Cubic BaSrGa4 from first principles

This crystal was modelled from BaSrAl4 (F-43m) by replacing Al by Ga.

r2SCAN: meta-GGA DFT (our DFT code), gave the structure
HSE06: hybrid DFT (our DFT code), relaxed for itself

Computing times, on virtual CPUs of a shared Intel Xeon server
Method | k-points | One run
r2SCAN (our DFT code) | 8×8×8 | 63 s on 1 CPU
r2SCAN+D3(BJ) (GPAW) | 8×8×8 | not given
MS-PBEl (VASP) | 8×8×8 | not given
HSE06 (our DFT code) | 8×8×8 | 69 s on 8 CPUs
One run is the wall time to compute the 6-atom cell from scratch, at fixed geometry with those k-points, plus any analysis of its bands, orbitals and charges, which differs between methods.

The plasma energy is the unscreened one, from the bands' slopes on the Fermi surface, which was sampled on a fine grid of its own, and not on the k-mesh. It is not the plasmon's energy, which is shifted by transitions between bands. Among metals that have been measured, Drude fits to optical data mostly come within 10% of such values for simple and noble metals. They are up to about 40% lower for transition metals and their compounds, and lower still for strongly correlated ones. The resistivity is only the part that phonons cause in a perfect, ordered crystal, by the Boltzmann equation with harmonic phonons and no thermal expansion. In tests, half of 74 compounds measured 1.1 to 2 times r2SCAN's value, or 1.2 to 2.1 times PBEsol's, in part from their defects. A quarter measured more, carbides often several times as much, and a few about a third less than was computed. HSE06 tends to make a metal's bands too wide and its moments too large, so a GGA is often nearer to measurement.

The crystal is cubic, F-43m (No. 216), with a = 8.301 Å. Its sites are Ga 16e (0.125, 0.125, 0.625); Sr 4c (1/4, 1/4, 1/4); Ba 4a (0, 0, 0).

Formation energy (eV/atom): r2SCAN gives −0.413, HSE06 gives −0.387
Volume per atom (Å³): r2SCAN gives 23.83, HSE06 gives 24.16
Resistivity from phonons at 300 K (mean over directions), in μΩ cm: r2SCAN gives 44.6
Drude plasma energy (mean over directions), in eV: r2SCAN gives 5.61

It has no band gap in r2SCAN, and the states at the Fermi level are mainly Ga p. It has none in HSE06 either.

A sample of this composition has been made, with a cell that fits P6/mmm (Pecher, 2013).

At 0 K, r2SCAN finds no imaginary vibration in a supercell of 48 atoms.